Ni2ZnHgSb4 (P-3m1)

Ni2ZnHgSb4 was built from FeZnSb2 (P-3m1) by making a 2 + 2 superlattice of Zn and Hg (0001) planes (on the ordered crystal's own axes), then replacing Fe by Ni.

Method
Structure relaxed by PBEsol in a DFT program. Also run on that structure: r2SCAN.

Computing times, on virtual CPUs of a shared Intel Xeon (Granite Rapids) server
Method | k-points | One run
PBEsol | 9×9×2 | 2.8 min on 1 CPU
r2SCAN | 9×9×2 | 2.3 min on 1 CPU
One run is the wall time to compute the 16-atom cell from scratch, at fixed geometry with those k-points, plus any analysis of its bands, orbitals and charges, which differs between methods.

The density of states is a broadened average over interpolated bands, and can be 20% or more from the value at the Fermi level itself. The properties listed below are for a state with no moment on Ni.

Structure
The crystal is trigonal (P-3m1). Its primitive cell in POSCAR format:
Ni2ZnHgSb4
1.0
4.2342 0 0
-2.1171 3.6669 0
0 0 21.1691
Ni Hg Zn Sb
4 2 2 8
Direct
0 0 0.125
0 0 0.3894
0 0 0.625
0 0 0.8606
0 0 0.9928
0 0 0.2572
0 0 0.507
0 0 0.743
0.3333 0.6667 0.0776
0.3333 0.6667 0.3408
0.3333 0.6667 0.5753
0.3333 0.6667 0.812
0.6667 0.3333 0.1724
0.6667 0.3333 0.438
0.6667 0.3333 0.6747
0.6667 0.3333 0.9092

Properties
Property | Method and value
Formation energy (eV/atom) | PBEsol gives −0.119
Volume per atom (Å³) | PBEsol gives 20.54
Density of states within 0.4 eV of E_F (states/eV per atom) | PBEsol gives 0.40, r2SCAN gives 0.36

It has no band gap in PBEsol, and the states at the Fermi level are mainly Sb p and Ni d. The machine-learned potential MACE-MPA-0 has no result, as it relaxes the crystal to another structure.